Relaxed structures: Pb2SnSSe2

In Pb2SnSSe2, a fraction x of the Se atoms was replaced by Te. Every composition used one cell of 12 atoms with 4 of these sites, and the atoms and the lattice relaxed.

Pb2SnSSe2 (I4/mmm), relaxed in HSE06 (VASP):
{"group": "I4/mmm", "cell": {"a": 4.298, "c": 18.128}, "sites": [["Pb", "4e", 0, 0, 0.3377], ["S", "2b", 0, 0, 0.5], ["Se", "4e", 0, 0, 0.1641], ["Sn", "2a", 0, 0, 0]]}

Pb2SnSSe2 (started in I4/mmm), relaxed in PBEsol (VASP):
{"group": "Fmmm", "cell": {"a": 6.007, "b": 6.008, "c": 17.895}, "sites": [["Pb", "8i", 0, 0, 0.3372], ["S", "4b", 0, 0, 0.5], ["Se", "8i", 0, 0, 0.1643], ["Sn", "4a", 0, 0, 0]]}

Pb2SnSSe2 (started in I4/mmm), relaxed in r2SCAN (VASP):
{"group": "Fmmm", "cell": {"a": 6.088, "b": 6.089, "c": 18.148}, "sites": [["Pb", "8i", 0, 0, 0.3376], ["S", "4b", 0, 0, 0.5], ["Se", "8i", 0, 0, 0.164], ["Sn", "4a", 0, 0, 0]]}

Pb4Sn2S2TeSe3 (Amm2), unstable to distortion according to a learned potential, relaxed in PBEsol (VASP):
{"group": "Amm2", "cell": {"a": 6.074, "b": 6.078, "c": 18.223}, "sites": [["Pb", "2a", 0, 0, 0.347], ["Pb", "2a", 0, 0, 0.6691], ["Pb", "2b", 0.5, 0, 0.1562], ["Pb", "2b", 0.5, 0, 0.8418], ["S", "2a", 0, 0, 0.5014], ["S", "2b", 0.5, 0, 0.9966], ["Se", "2a", 0, 0, 0.1589], ["Se", "2a", 0, 0, 0.8324], ["Se", "2b", 0.5, 0, 0.6608], ["Sn", "2a", 0, 0, 0.0033], ["Sn", "2b", 0.5, 0, 0.5059], ["Te", "2b", 0.5, 0, 0.3266]]}

Pb4Sn2S2TeSe3 (Amm2), unstable to distortion according to a learned potential, relaxed in r2SCAN (VASP):
{"group": "Amm2", "cell": {"a": 6.128, "b": 6.133, "c": 18.904}, "sites": [["Pb", "2a", 0, 0, 0.3544], ["Pb", "2a", 0, 0, 0.672], ["Pb", "2b", 0.5, 0, 0.1563], ["Pb", "2b", 0.5, 0, 0.85], ["S", "2a", 0, 0, 0.5022], ["S", "2b", 0.5, 0, 0.998], ["Se", "2a", 0, 0, 0.1519], ["Se", "2a", 0, 0, 0.8275], ["Se", "2b", 0.5, 0, 0.6533], ["Sn", "2a", 0, 0, 0.0065], ["Sn", "2b", 0.5, 0, 0.5081], ["Te", "2b", 0.5, 0, 0.3198]]}

Pb2SnSTeSe (Cmcm), unstable to distortion according to a learned potential, relaxed in PBEsol (VASP):
{"group": "Cmcm", "cell": {"a": 6.153, "b": 18.227, "c": 6.144}, "sites": [["Pb", "4c", 0, 0.085, 0.25], ["Pb", "4c", 0, 0.4029, 0.25], ["S", "4c", 0, 0.2457, 0.25], ["Se", "4c", 0, 0.0859, 0.75], ["Sn", "4c", 0, 0.2457, 0.75], ["Te", "4c", 0, 0.4181, 0.75]]}

Pb2SnSTeSe (Cmcm), unstable to distortion according to a learned potential, relaxed in r2SCAN (VASP):
{"group": "Cmcm", "cell": {"a": 6.244, "b": 18.576, "c": 6.24}, "sites": [["Pb", "4c", 0, 0.0919, 0.25], ["Pb", "4c", 0, 0.4064, 0.25], ["S", "4c", 0, 0.2455, 0.25], ["Se", "4c", 0, 0.0905, 0.75], ["Sn", "4c", 0, 0.2432, 0.75], ["Te", "4c", 0, 0.4203, 0.75]]}

Pb4Sn2S2Te3Se (Amm2), unstable to distortion according to a learned potential, relaxed in PBEsol (VASP):
{"group": "Amm2", "cell": {"a": 6.206, "b": 6.205, "c": 18.59}, "sites": [["Pb", "2a", 0, 0, 0.348], ["Pb", "2a", 0, 0, 0.6593], ["Pb", "2b", 0.5, 0, 0.1581], ["Pb", "2b", 0.5, 0, 0.8493], ["S", "2a", 0, 0, 0.4987], ["S", "2b", 0.5, 0, 0.0007], ["Se", "2a", 0, 0, 0.1576], ["Sn", "2a", 0, 0, 0.0075], ["Sn", "2b", 0.5, 0, 0.5014], ["Te", "2a", 0, 0, 0.8277], ["Te", "2b", 0.5, 0, 0.3275], ["Te", "2b", 0.5, 0, 0.6642]]}

Pb4Sn2S2Te3Se (Amm2), unstable to distortion according to a learned potential, relaxed in r2SCAN (VASP):
{"group": "Amm2", "cell": {"a": 6.275, "b": 6.275, "c": 19.185}, "sites": [["Pb", "2a", 0, 0, 0.3546], ["Pb", "2a", 0, 0, 0.6616], ["Pb", "2b", 0.5, 0, 0.16], ["Pb", "2b", 0.5, 0, 0.8546], ["S", "2a", 0, 0, 0.4999], ["S", "2b", 0.5, 0, 0.0007], ["Se", "2a", 0, 0, 0.1516], ["Sn", "2a", 0, 0, 0.0096], ["Sn", "2b", 0.5, 0, 0.5027], ["Te", "2a", 0, 0, 0.824], ["Te", "2b", 0.5, 0, 0.3237], ["Te", "2b", 0.5, 0, 0.657]]}
